Relaxed structures: Ag2Sn3

A uniaxial stress strained Ag2Sn3 along [11-20]. Positive strain is tensile. The atoms and the rest of the lattice relaxed, so that the only stress is the imposed one.

Ag2Sn3 (P-3m1), -1% uniaxial strain along [11-20], relaxed in PBE (VASP):
{"group": "C2/m", "cell": {"a": 8.125, "b": 4.619, "c": 6.715, "beta": 90.23}, "sites": [["Ag", "4i", 0.1682, 0.5, 0.8074], ["Sn", "2a", 0, 0, 0], ["Sn", "4i", 0.1641, 0.5, 0.3534]]}

Ag2Sn3 (P-3m1), -2% uniaxial strain along [11-20], relaxed in PBE (VASP):
{"group": "C2/m", "cell": {"a": 8.179, "b": 4.573, "c": 6.736, "beta": 90.59}, "sites": [["Ag", "4i", 0.1695, 0.5, 0.8075], ["Sn", "2a", 0, 0, 0], ["Sn", "4i", 0.1614, 0.5, 0.3539]]}

Ag2Sn3 (P-3m1), -3% uniaxial strain along [11-20], relaxed in PBE (VASP):
{"group": "C2/m", "cell": {"a": 8.256, "b": 4.526, "c": 6.735, "beta": 90.96}, "sites": [["Ag", "4i", 0.172, 0.5, 0.808], ["Sn", "2a", 0, 0, 0], ["Sn", "4i", 0.1575, 0.5, 0.354]]}

Ag2Sn3 (P-3m1), -3% uniaxial strain along [11-20], other dimensions held, relaxed in PBE (VASP):
{"group": "C2/m", "cell": {"a": 8.082, "b": 4.526, "c": 6.698, "beta": 90.0}, "sites": [["Ag", "4i", 0.1698, 0.5, 0.19], ["Sn", "2a", 0, 0, 0], ["Sn", "4i", 0.1613, 0.5, 0.6437]]}
